Computed properties of Ag2Cu3NiSn2 (R3m)

The starting structure is that of Cu3Sn (Fm-3m), with 1/3 of the Cu replaced by Ag and 1/6 of the Cu replaced by Ni in one ordered arrangement.

The geometry is from PBE (VASP, 500 eV cutoff) under symmetry constraints. Values from the machine-learned potential MACE-MPA-0 and r2SCAN (our DFT code) follow a separate relaxation.

Computing times, on virtual CPUs of a shared Intel Xeon (Granite Rapids) server
Method | k-points | One run
PBE (VASP) | 11×11×11 | not given
r2SCAN (our DFT code) | 11×11×11 | 2 min on 4 CPUs
MACE-MPA-0 | n/a | under 1 s on 1 CPU
One run is the wall time to compute the 8-atom cell from scratch, at fixed geometry with those k-points, plus any analysis of its bands, orbitals and charges, which differs between methods.

A machine-learned potential finds that this structure, once disturbed, distorts and gains at least 74 meV per atom. The density of states is a broadened average over interpolated bands, and can be 20% or more from the value at the Fermi level itself. The properties listed below are for a state with no moment on Ni. The k-mesh alone can make changes of about 3% in the density of states, so its trend here is hardly resolved.

The crystal is trigonal (R3m). Its primitive cell in extended XYZ format, in Å:
8
Lattice="-4.4696 0 0 2.2348 -3.8708 0 2.2348 1.2903 7.4489" pbc="T T T"
Ni -2.235 -1.29 0.951
Cu 0 -2.581 1.585
Cu 0 0 5.846
Cu 2.235 -1.29 6.437
Ag 0 0 2.796
Ag 0 -2.581 4.737
Sn 0 0 0.066
Sn -2.235 -1.29 3.654

Method | Formation energy (eV/atom) | Volume per atom (Å³) | Density of states at E_F (states/eV per atom)
PBE | 0.083 | 16.11 | 0.35
MACE-MPA-0 | 0.080 | 16.00 | n/a
r2SCAN | 0.135 | 15.52 | 0.31

It has no band gap in PBE.

At 0 K, MACE-MPA-0 finds almost no stiffness against one strain. In PBE it is unstable against its elements.